Relaxed structures: HfZrTi2O8

In HfZrTi2O8, every Ti atom was replaced by Si, Ge or Nb. Each began in the structure of HfZrTi2O8, and the atoms and the lattice relaxed within its symmetry.

HfZrSi2O8 (Pm), relaxed in PBE (Quantum ESPRESSO):
{"group": "Pm", "cell": {"a": 4.501, "b": 3.016, "c": 9.229, "beta": 90.03}, "sites": [["Hf", "1b", 0.0014, 0.5, 0.8536], ["O", "1a", 0.1731, 0, 0.3063], ["O", "1a", 0.2317, 0, 0.7477], ["O", "1a", 0.7964, 0, 0.4819], ["O", "1a", 0.8001, 0, 0.9613], ["O", "1b", 0.2967, 0.5, 0.5193], ["O", "1b", 0.2984, 0.5, 0.0357], ["O", "1b", 0.6737, 0.5, 0.6949], ["O", "1b", 0.7322, 0.5, 0.253], ["Si", "1a", 0.4977, 0, 0.6078], ["Si", "1b", 0.9977, 0.5, 0.3935], ["Zr", "1a", 0.501, 0, 0.145]]}

HfZrGe2O8 (Pm), relaxed in PBE (Quantum ESPRESSO):
{"group": "Pm", "cell": {"a": 4.66, "b": 3.11, "c": 9.383, "beta": 90.04}, "sites": [["Ge", "1a", 0.4963, 0, 0.6137], ["Ge", "1b", 0.9963, 0.5, 0.3876], ["Hf", "1b", 0.0007, 0.5, 0.8616], ["O", "1a", 0.1785, 0, 0.2951], ["O", "1a", 0.2159, 0, 0.7595], ["O", "1a", 0.8031, 0, 0.4794], ["O", "1a", 0.8059, 0, 0.965], ["O", "1b", 0.3035, 0.5, 0.5217], ["O", "1b", 0.3036, 0.5, 0.0324], ["O", "1b", 0.6795, 0.5, 0.7061], ["O", "1b", 0.7164, 0.5, 0.2408], ["Zr", "1a", 0.5003, 0, 0.1372]]}

HfZrSi2O8 (Pm), held on the lattice of HfZrTi2O8, relaxed in PBE (Quantum ESPRESSO):
{"group": "Pm", "cell": {"a": 4.747, "b": 3.13, "c": 9.517, "beta": 90.06}, "sites": [["Hf", "1b", 0.9935, 0.5, 0.8453], ["O", "1a", 0.1647, 0, 0.3074], ["O", "1a", 0.2317, 0, 0.7443], ["O", "1a", 0.788, 0, 0.4835], ["O", "1a", 0.8317, 0, 0.954], ["O", "1b", 0.2887, 0.5, 0.5179], ["O", "1b", 0.3292, 0.5, 0.0428], ["O", "1b", 0.6667, 0.5, 0.6942], ["O", "1b", 0.7315, 0.5, 0.2563], ["Si", "1a", 0.491, 0, 0.6076], ["Si", "1b", 0.9908, 0.5, 0.3937], ["Zr", "1a", 0.4925, 0, 0.153]]}
